Relaxed structures: La4CuIn3

A uniaxial stress strained La4CuIn3 along [010]. Positive strain is tensile. Indices refer to the conventional cell of the ordered crystal (Pmm2). The atoms and the rest of the lattice relaxed, so that the only stress is the imposed one.

La4CuIn3 (Pmm2), relaxed in vdW-DF3-opt1 (Quantum ESPRESSO):
{"group": "Pmm2", "cell": {"a": 4.527, "b": 4.66, "c": 11.249}, "sites": [["Cu", "1a", 0, 0, 0.2663], ["In", "1b", 0, 0.5, 0.7505], ["In", "1c", 0.5, 0, 0.3961], ["In", "1d", 0.5, 0.5, 0.9125], ["La", "1a", 0, 0, 0.0013], ["La", "1b", 0, 0.5, 0.452], ["La", "1c", 0.5, 0, 0.6868], ["La", "1d", 0.5, 0.5, 0.1937]]}

La4CuIn3 (Pmm2), relaxed in r2SCAN+D3(BJ) (our DFT code):
{"group": "Pmm2", "cell": {"a": 4.564, "b": 4.767, "c": 11.197}, "sites": [["Cu", "1a", 0, 0, 0.2679], ["In", "1b", 0, 0.5, 0.7519], ["In", "1c", 0.5, 0, 0.3937], ["In", "1d", 0.5, 0.5, 0.912], ["La", "1a", 0, 0, 0.0011], ["La", "1b", 0, 0.5, 0.4484], ["La", "1c", 0.5, 0, 0.6885], ["La", "1d", 0.5, 0.5, 0.1955]]}

La4CuIn3 (Pmm2), relaxed in HSE06 (our DFT code):
{"group": "Pmm2", "cell": {"a": 4.616, "b": 4.761, "c": 11.4}, "sites": [["Cu", "1a", 0, 0, 0.2694], ["In", "1b", 0, 0.5, 0.7529], ["In", "1c", 0.5, 0, 0.3937], ["In", "1d", 0.5, 0.5, 0.9114], ["La", "1a", 0, 0, 0.9951], ["La", "1b", 0, 0.5, 0.454], ["La", "1c", 0.5, 0, 0.6878], ["La", "1d", 0.5, 0.5, 0.1948]]}

La4CuIn3 (Pmm2), relaxed in HISS+SOC (our DFT code):
{"group": "Pmm2", "cell": {"a": 4.619, "b": 4.768, "c": 11.416}, "sites": [["Cu", "1a", 0, 0, 0.2703], ["In", "1b", 0, 0.5, 0.754], ["In", "1c", 0.5, 0, 0.3933], ["In", "1d", 0.5, 0.5, 0.9106], ["La", "1a", 0, 0, 0.9926], ["La", "1b", 0, 0.5, 0.4551], ["La", "1c", 0.5, 0, 0.6882], ["La", "1d", 0.5, 0.5, 0.195]]}

La4CuIn3 (Pmm2), relaxed in vdW-DF2 (SIESTA):
{"group": "Pmm2", "cell": {"a": 4.737, "b": 4.804, "c": 11.813}, "sites": [["Cu", "1a", 0, 0, 0.2607], ["In", "1b", 0, 0.5, 0.7442], ["In", "1c", 0.5, 0, 0.4037], ["In", "1d", 0.5, 0.5, 0.9165], ["La", "1a", 0, 0, 0.9959], ["La", "1b", 0, 0.5, 0.4517], ["La", "1c", 0.5, 0, 0.691], ["La", "1d", 0.5, 0.5, 0.1954]]}

La4CuIn3 (Pmm2), -1% uniaxial strain along [010], relaxed in r2SCAN (our DFT code):
{"group": "Pmm2", "cell": {"a": 4.61, "b": 4.748, "c": 11.324}, "sites": [["Cu", "1a", 0, 0, 0.2685], ["In", "1b", 0, 0.5, 0.7527], ["In", "1c", 0.5, 0, 0.3938], ["In", "1d", 0.5, 0.5, 0.9117], ["La", "1a", 0, 0, 0.9996], ["La", "1b", 0, 0.5, 0.4494], ["La", "1c", 0.5, 0, 0.6885], ["La", "1d", 0.5, 0.5, 0.1949]]}

La4CuIn3 (Pmm2), -1% uniaxial strain along [010], relaxed in PBEsol (our DFT code):
{"group": "Pmm2", "cell": {"a": 4.535, "b": 4.621, "c": 11.25}, "sites": [["Cu", "1a", 0, 0, 0.2676], ["In", "1b", 0, 0.5, 0.7523], ["In", "1c", 0.5, 0, 0.3947], ["In", "1d", 0.5, 0.5, 0.9116], ["La", "1a", 0, 0, 0.0026], ["La", "1b", 0, 0.5, 0.452], ["La", "1c", 0.5, 0, 0.6857], ["La", "1d", 0.5, 0.5, 0.1927]]}

La4CuIn3 (Pmm2), -1% uniaxial strain along [010], relaxed in r2SCAN+D3(BJ) (our DFT code):
{"group": "Pmm2", "cell": {"a": 4.579, "b": 4.719, "c": 11.245}, "sites": [["Cu", "1a", 0, 0, 0.2681], ["In", "1b", 0, 0.5, 0.7526], ["In", "1c", 0.5, 0, 0.3939], ["In", "1d", 0.5, 0.5, 0.9116], ["La", "1a", 0, 0, 0.0011], ["La", "1b", 0, 0.5, 0.4496], ["La", "1c", 0.5, 0, 0.6877], ["La", "1d", 0.5, 0.5, 0.1945]]}

La4CuIn3 (Pmm2), -1% uniaxial strain along [010], relaxed in HSE06 (our DFT code):
{"group": "Pmm2", "cell": {"a": 4.63, "b": 4.713, "c": 11.446}, "sites": [["Cu", "1a", 0, 0, 0.2695], ["In", "1b", 0, 0.5, 0.7534], ["In", "1c", 0.5, 0, 0.3942], ["In", "1d", 0.5, 0.5, 0.9112], ["La", "1a", 0, 0, 0.9948], ["La", "1b", 0, 0.5, 0.4545], ["La", "1c", 0.5, 0, 0.6873], ["La", "1d", 0.5, 0.5, 0.1942]]}

La4CuIn3 (Pmm2), -1% uniaxial strain along [010], relaxed in HISS+SOC (our DFT code):
{"group": "Pmm2", "cell": {"a": 4.63, "b": 4.722, "c": 11.459}, "sites": [["Cu", "1a", 0, 0, 0.2704], ["In", "1b", 0, 0.5, 0.7545], ["In", "1c", 0.5, 0, 0.3937], ["In", "1d", 0.5, 0.5, 0.9104], ["La", "1a", 0, 0, 0.9923], ["La", "1b", 0, 0.5, 0.4555], ["La", "1c", 0.5, 0, 0.6877], ["La", "1d", 0.5, 0.5, 0.1946]]}

La4CuIn3 (Pmm2), -0.5% uniaxial strain along [010], relaxed in r2SCAN (our DFT code):
{"group": "Pmm2", "cell": {"a": 4.602, "b": 4.772, "c": 11.299}, "sites": [["Cu", "1a", 0, 0, 0.2684], ["In", "1b", 0, 0.5, 0.7524], ["In", "1c", 0.5, 0, 0.3937], ["In", "1d", 0.5, 0.5, 0.9118], ["La", "1a", 0, 0, 0.9997], ["La", "1b", 0, 0.5, 0.4489], ["La", "1c", 0.5, 0, 0.6888], ["La", "1d", 0.5, 0.5, 0.1953]]}

La4CuIn3 (Pmm2), -0.5% uniaxial strain along [010], relaxed in PBEsol (our DFT code):
{"group": "Pmm2", "cell": {"a": 4.527, "b": 4.644, "c": 11.225}, "sites": [["Cu", "1a", 0, 0, 0.2675], ["In", "1b", 0, 0.5, 0.7519], ["In", "1c", 0.5, 0, 0.3947], ["In", "1d", 0.5, 0.5, 0.9118], ["La", "1a", 0, 0, 0.0024], ["La", "1b", 0, 0.5, 0.4514], ["La", "1c", 0.5, 0, 0.6863], ["La", "1d", 0.5, 0.5, 0.1932]]}

La4CuIn3 (Pmm2), -0.5% uniaxial strain along [010], relaxed in r2SCAN+D3(BJ) (our DFT code):
{"group": "Pmm2", "cell": {"a": 4.572, "b": 4.743, "c": 11.221}, "sites": [["Cu", "1a", 0, 0, 0.268], ["In", "1b", 0, 0.5, 0.7522], ["In", "1c", 0.5, 0, 0.3938], ["In", "1d", 0.5, 0.5, 0.9118], ["La", "1a", 0, 0, 0.0011], ["La", "1b", 0, 0.5, 0.449], ["La", "1c", 0.5, 0, 0.6881], ["La", "1d", 0.5, 0.5, 0.195]]}

La4CuIn3 (Pmm2), -0.5% uniaxial strain along [010], relaxed in HSE06 (our DFT code):
{"group": "Pmm2", "cell": {"a": 4.623, "b": 4.737, "c": 11.424}, "sites": [["Cu", "1a", 0, 0, 0.2695], ["In", "1b", 0, 0.5, 0.7532], ["In", "1c", 0.5, 0, 0.3939], ["In", "1d", 0.5, 0.5, 0.9113], ["La", "1a", 0, 0, 0.9949], ["La", "1b", 0, 0.5, 0.4543], ["La", "1c", 0.5, 0, 0.6876], ["La", "1d", 0.5, 0.5, 0.1945]]}

La4CuIn3 (Pmm2), -0.5% uniaxial strain along [010], relaxed in HISS+SOC (our DFT code):
{"group": "Pmm2", "cell": {"a": 4.623, "b": 4.746, "c": 11.438}, "sites": [["Cu", "1a", 0, 0, 0.2704], ["In", "1b", 0, 0.5, 0.7542], ["In", "1c", 0.5, 0, 0.3935], ["In", "1d", 0.5, 0.5, 0.9105], ["La", "1a", 0, 0, 0.9924], ["La", "1b", 0, 0.5, 0.4553], ["La", "1c", 0.5, 0, 0.688], ["La", "1d", 0.5, 0.5, 0.1948]]}

La4CuIn3 (Pmm2), +0.5% uniaxial strain along [010], relaxed in r2SCAN (our DFT code):
{"group": "Pmm2", "cell": {"a": 4.588, "b": 4.82, "c": 11.251}, "sites": [["Cu", "1a", 0, 0, 0.2682], ["In", "1b", 0, 0.5, 0.7517], ["In", "1c", 0.5, 0, 0.3934], ["In", "1d", 0.5, 0.5, 0.9121], ["La", "1a", 0, 0, 0.9999], ["La", "1b", 0, 0.5, 0.4479], ["La", "1c", 0.5, 0, 0.6896], ["La", "1d", 0.5, 0.5, 0.1963]]}

La4CuIn3 (Pmm2), +0.5% uniaxial strain along [010], relaxed in PBEsol (our DFT code):
{"group": "Pmm2", "cell": {"a": 4.511, "b": 4.691, "c": 11.176}, "sites": [["Cu", "1a", 0, 0, 0.2672], ["In", "1b", 0, 0.5, 0.751], ["In", "1c", 0.5, 0, 0.3948], ["In", "1d", 0.5, 0.5, 0.9122], ["La", "1a", 0, 0, 0.0021], ["La", "1b", 0, 0.5, 0.4501], ["La", "1c", 0.5, 0, 0.6873], ["La", "1d", 0.5, 0.5, 0.1943]]}

La4CuIn3 (Pmm2), +0.5% uniaxial strain along [010], relaxed in r2SCAN+D3(BJ) (our DFT code):
{"group": "Pmm2", "cell": {"a": 4.558, "b": 4.791, "c": 11.173}, "sites": [["Cu", "1a", 0, 0, 0.2678], ["In", "1b", 0, 0.5, 0.7515], ["In", "1c", 0.5, 0, 0.3937], ["In", "1d", 0.5, 0.5, 0.9121], ["La", "1a", 0, 0, 0.0012], ["La", "1b", 0, 0.5, 0.4478], ["La", "1c", 0.5, 0, 0.6889], ["La", "1d", 0.5, 0.5, 0.196]]}

La4CuIn3 (Pmm2), +0.5% uniaxial strain along [010], relaxed in HSE06 (our DFT code):
{"group": "Pmm2", "cell": {"a": 4.608, "b": 4.784, "c": 11.379}, "sites": [["Cu", "1a", 0, 0, 0.2693], ["In", "1b", 0, 0.5, 0.7526], ["In", "1c", 0.5, 0, 0.3936], ["In", "1d", 0.5, 0.5, 0.9116], ["La", "1a", 0, 0, 0.9953], ["La", "1b", 0, 0.5, 0.4535], ["La", "1c", 0.5, 0, 0.6882], ["La", "1d", 0.5, 0.5, 0.1952]]}

La4CuIn3 (Pmm2), +0.5% uniaxial strain along [010], relaxed in HISS+SOC (our DFT code):
{"group": "Pmm2", "cell": {"a": 4.61, "b": 4.794, "c": 11.394}, "sites": [["Cu", "1a", 0, 0, 0.2702], ["In", "1b", 0, 0.5, 0.7537], ["In", "1c", 0.5, 0, 0.3931], ["In", "1d", 0.5, 0.5, 0.9108], ["La", "1a", 0, 0, 0.9928], ["La", "1b", 0, 0.5, 0.4547], ["La", "1c", 0.5, 0, 0.6885], ["La", "1d", 0.5, 0.5, 0.1954]]}

La4CuIn3 (Pmm2), +1% uniaxial strain along [010], relaxed in r2SCAN (our DFT code):
{"group": "Pmm2", "cell": {"a": 4.581, "b": 4.844, "c": 11.228}, "sites": [["Cu", "1a", 0, 0, 0.2681], ["In", "1b", 0, 0.5, 0.7514], ["In", "1c", 0.5, 0, 0.3933], ["In", "1d", 0.5, 0.5, 0.9123], ["La", "1a", 0, 0, 0], ["La", "1b", 0, 0.5, 0.4474], ["La", "1c", 0.5, 0, 0.69], ["La", "1d", 0.5, 0.5, 0.1967]]}

La4CuIn3 (Pmm2), +1% uniaxial strain along [010], relaxed in PBEsol (our DFT code):
{"group": "Pmm2", "cell": {"a": 4.503, "b": 4.714, "c": 11.151}, "sites": [["Cu", "1a", 0, 0, 0.2671], ["In", "1b", 0, 0.5, 0.7506], ["In", "1c", 0.5, 0, 0.3948], ["In", "1d", 0.5, 0.5, 0.9124], ["La", "1a", 0, 0, 0.002], ["La", "1b", 0, 0.5, 0.4495], ["La", "1c", 0.5, 0, 0.6878], ["La", "1d", 0.5, 0.5, 0.1949]]}

La4CuIn3 (Pmm2), +1% uniaxial strain along [010], relaxed in vdW-DF3-opt1 (Quantum ESPRESSO):
{"group": "Pmm2", "cell": {"a": 4.511, "b": 4.707, "c": 11.2}, "sites": [["Cu", "1a", 0, 0, 0.2661], ["In", "1b", 0, 0.5, 0.7497], ["In", "1c", 0.5, 0, 0.396], ["In", "1d", 0.5, 0.5, 0.9128], ["La", "1a", 0, 0, 0.0012], ["La", "1b", 0, 0.5, 0.451], ["La", "1c", 0.5, 0, 0.6877], ["La", "1d", 0.5, 0.5, 0.1946]]}

La4CuIn3 (Pmm2), +1% uniaxial strain along [010], relaxed in r2SCAN+D3(BJ) (our DFT code):
{"group": "Pmm2", "cell": {"a": 4.551, "b": 4.815, "c": 11.149}, "sites": [["Cu", "1a", 0, 0, 0.2677], ["In", "1b", 0, 0.5, 0.7512], ["In", "1c", 0.5, 0, 0.3936], ["In", "1d", 0.5, 0.5, 0.9123], ["La", "1a", 0, 0, 0.0012], ["La", "1b", 0, 0.5, 0.4472], ["La", "1c", 0.5, 0, 0.6894], ["La", "1d", 0.5, 0.5, 0.1966]]}

La4CuIn3 (Pmm2), +1% uniaxial strain along [010], relaxed in HSE06 (our DFT code):
{"group": "Pmm2", "cell": {"a": 4.599, "b": 4.808, "c": 11.354}, "sites": [["Cu", "1a", 0, 0, 0.2691], ["In", "1b", 0, 0.5, 0.7523], ["In", "1c", 0.5, 0, 0.3934], ["In", "1d", 0.5, 0.5, 0.9117], ["La", "1a", 0, 0, 0.9954], ["La", "1b", 0, 0.5, 0.4531], ["La", "1c", 0.5, 0, 0.6885], ["La", "1d", 0.5, 0.5, 0.1955]]}

La4CuIn3 (Pmm2), +1% uniaxial strain along [010], relaxed in HISS+SOC (our DFT code):
{"group": "Pmm2", "cell": {"a": 4.602, "b": 4.818, "c": 11.37}, "sites": [["Cu", "1a", 0, 0, 0.2701], ["In", "1b", 0, 0.5, 0.7534], ["In", "1c", 0.5, 0, 0.3929], ["In", "1d", 0.5, 0.5, 0.9109], ["La", "1a", 0, 0, 0.9929], ["La", "1b", 0, 0.5, 0.4543], ["La", "1c", 0.5, 0, 0.6889], ["La", "1d", 0.5, 0.5, 0.1957]]}

La4CuIn3 (Pmm2), +1% uniaxial strain along [010], relaxed in vdW-DF2 (SIESTA):
{"group": "Pmm2", "cell": {"a": 4.717, "b": 4.851, "c": 11.771}, "sites": [["Cu", "1a", 0, 0, 0.261], ["In", "1b", 0, 0.5, 0.7438], ["In", "1c", 0.5, 0, 0.4029], ["In", "1d", 0.5, 0.5, 0.9166], ["La", "1a", 0, 0, 0.9964], ["La", "1b", 0, 0.5, 0.4513], ["La", "1c", 0.5, 0, 0.6914], ["La", "1d", 0.5, 0.5, 0.1956]]}

La4CuIn3 (Pmm2), +1% uniaxial strain along [010], other dimensions held, relaxed in r2SCAN (our DFT code):
{"group": "Pmm2", "cell": {"a": 4.595, "b": 4.844, "c": 11.276}, "sites": [["Cu", "1a", 0, 0, 0.2683], ["In", "1b", 0, 0.5, 0.7516], ["In", "1c", 0.5, 0, 0.3932], ["In", "1d", 0.5, 0.5, 0.9123], ["La", "1a", 0, 0, 0.9995], ["La", "1b", 0, 0.5, 0.4476], ["La", "1c", 0.5, 0, 0.69], ["La", "1d", 0.5, 0.5, 0.1966]]}

La4CuIn3 (Pmm2), +1% uniaxial strain along [010], other dimensions held, relaxed in PBEsol (our DFT code):
{"group": "Pmm2", "cell": {"a": 4.519, "b": 4.714, "c": 11.2}, "sites": [["Cu", "1a", 0, 0, 0.2674], ["In", "1b", 0, 0.5, 0.7509], ["In", "1c", 0.5, 0, 0.3946], ["In", "1d", 0.5, 0.5, 0.9123], ["La", "1a", 0, 0, 0.0017], ["La", "1b", 0, 0.5, 0.4497], ["La", "1c", 0.5, 0, 0.6878], ["La", "1d", 0.5, 0.5, 0.1947]]}

La4CuIn3 (Pmm2), +1% uniaxial strain along [010], other dimensions held, relaxed in r2SCAN+D3(BJ) (our DFT code):
{"group": "Pmm2", "cell": {"a": 4.565, "b": 4.815, "c": 11.198}, "sites": [["Cu", "1a", 0, 0, 0.2679], ["In", "1b", 0, 0.5, 0.7514], ["In", "1c", 0.5, 0, 0.3935], ["In", "1d", 0.5, 0.5, 0.9123], ["La", "1a", 0, 0, 0.0008], ["La", "1b", 0, 0.5, 0.4475], ["La", "1c", 0.5, 0, 0.6893], ["La", "1d", 0.5, 0.5, 0.1963]]}

La4CuIn3 (Pmm2), +1% uniaxial strain along [010], other dimensions held, relaxed in HSE06 (our DFT code):
{"group": "Pmm2", "cell": {"a": 4.615, "b": 4.808, "c": 11.407}, "sites": [["Cu", "1a", 0, 0, 0.2695], ["In", "1b", 0, 0.5, 0.7524], ["In", "1c", 0.5, 0, 0.3935], ["In", "1d", 0.5, 0.5, 0.9117], ["La", "1a", 0, 0, 0.9946], ["La", "1b", 0, 0.5, 0.4534], ["La", "1c", 0.5, 0, 0.6886], ["La", "1d", 0.5, 0.5, 0.1955]]}

La4CuIn3 (Pmm2), +1% uniaxial strain along [010], other dimensions held, relaxed in HISS+SOC (our DFT code):
{"group": "Pmm2", "cell": {"a": 4.615, "b": 4.818, "c": 11.424}, "sites": [["Cu", "1a", 0, 0, 0.2705], ["In", "1b", 0, 0.5, 0.7534], ["In", "1c", 0.5, 0, 0.3931], ["In", "1d", 0.5, 0.5, 0.911], ["La", "1a", 0, 0, 0.992], ["La", "1b", 0, 0.5, 0.4547], ["La", "1c", 0.5, 0, 0.6889], ["La", "1d", 0.5, 0.5, 0.1956]]}
